Relaxed structures: CoCu

Films of CoCu with (001) faces were cut to different thicknesses. Each has the bulk's composition, and bare surfaces. Indices refer to the conventional cell of the ordered crystal (Pmmn). On the cubic axes of the simpler crystal in which Co and Cu aren't told apart, (001) is of the type {110}. The in-plane lattice was held at the bulk's, and all atoms relaxed.

The (001) surface of CoCu (Pmmn), 5.0 Å film, spin-polarized, relaxed in PBEsol (Quantum ESPRESSO):
4
Lattice="2.4814 0 0 0 3.489 0 0 0 16.785" pbc="T T F"
Cu 1.241 1.745 6.54
Co 0 0 7.835
Co 1.241 1.745 8.95
Cu 0 0 10.245

The (001) surface of CoCu (Pmmn), 10.0 Å film, spin-polarized, relaxed in PBEsol (Quantum ESPRESSO):
8
Lattice="2.4814 0 0 0 3.489 0 0 0 21.8008" pbc="T T F"
Cu 1.241 1.745 6.548
Co 0 0 7.839
Co 1.241 1.745 8.943
Cu 0 0 10.292
Cu 1.241 1.745 11.509
Co 0 0 12.858
Co 1.241 1.745 13.962
Cu 0 0 15.253

The (001) surface of CoCu (Pmmn), 15.0 Å film, spin-polarized, relaxed in PBEsol (Quantum ESPRESSO):
12
Lattice="2.4814 0 0 0 3.489 0 0 0 26.8166" pbc="T T F"
Cu 1.241 1.745 6.535
Co 0 0 7.832
Co 1.241 1.745 8.937
Cu 0 0 10.286
Cu 1.241 1.745 11.51
Co 0 0 12.864
Co 1.241 1.745 13.952
Cu 0 0 15.307
Cu 1.241 1.745 16.531
Co 0 0 17.88
Co 1.241 1.745 18.985
Cu 0 0 20.282

The (001) surface of CoCu (Pmmn), 20.1 Å film, spin-polarized, relaxed in PBEsol (Quantum ESPRESSO):
16
Lattice="2.4814 0 0 0 3.489 0 0 0 31.8324" pbc="T T F"
Cu 1.241 1.745 6.53
Co 0 0 7.825
Co 1.241 1.745 8.932
Cu 0 0 10.28
Cu 1.241 1.745 11.504
Co 0 0 12.856
Co 1.241 1.745 13.951
Cu 0 0 15.302
Cu 1.241 1.745 16.53
Co 0 0 17.881
Co 1.241 1.745 18.977
Cu 0 0 20.329
Cu 1.241 1.745 21.552
Co 0 0 22.901
Co 1.241 1.745 24.008
Cu 0 0 25.303
